Crystal record: Cr2TaNbC4 (R3m)

This crystal was modelled from Cr2TaNbC4 (R-3m; itself made from TaC by substitution) by rearranging the Cr and Nb atoms into a pattern of space group R3m.

We optimised the atoms and lattice with plane-wave r2SCAN in our DFT code, keeping the symmetry. For comparison we relaxed it with PBEsol (our DFT code).

Computing times, on virtual CPUs of a shared AMD EPYC server
Method | k-points | One run
r2SCAN (our DFT code) | 11×11×11 | 7.6 min on 6 CPUs
r2SCAN (VASP) | 11×11×11 | not given
PBEsol (our DFT code) | 11×11×11 | 4.3 min on 2 CPUs
r2SCAN (our DFT code, second run) | 11×11×11 | 3.7 min on 2 CPUs
One run is the wall time to compute the 16-atom cell from scratch, at fixed geometry with those k-points, plus any analysis of its bands, orbitals and charges, which differs between methods.

r2SCAN tends to overstate a metal's moments. The formation energy's elemental references include diamond-cubic C. Bulk Cr2TaNbC4 (R3m order with 30% unlike pairs) was computed with parallel spins. At its relaxed geometry under PBEsol, the lower of two antiparallel starts ends within 15 meV per magnetic atom, so the true order is left open. That test may not hold for r2SCAN, which finds much larger moments.

Property | r2SCAN | PBEsol
Formation energy (eV/atom) | −0.321 | −0.233
Spin moment per atom (μB) | 0.54 | 0.35
Volume per atom (Å³) | 10.17 | 9.71

It has no band gap in r2SCAN.

At 0 K, the machine-learned potential PET-OMat-S finds no imaginary vibration in a supercell of 64 atoms. In r2SCAN another ordering, of space group R-3m, lies 15 meV/atom lower.

The crystal is trigonal (R3m). Its primitive cell in extended XYZ format, in Å:
16
Lattice="-3.1121 0 0 1.5561 -2.6952 0 -1.5561 -0.8984 19.3979" pbc="T T T"
C -1.556 -2.695 18.104
C -1.556 -0.898 8.393
C -1.556 -0.898 15.793
C 0 -1.797 6.115
C -3.112 -1.797 13.223
C -1.556 -2.695 3.847
C -1.556 -2.695 10.908
C -1.556 -0.898 1.242
Cr -3.112 -1.797 16.908
Cr -1.556 -2.695 7.205
Cr -1.556 -0.898 12.091
Cr -1.556 -0.898 4.981
Nb 0 -1.797 2.584
Nb -1.556 -2.695 14.509
Ta -1.556 -0.898 19.325
Ta 0 -1.797 9.656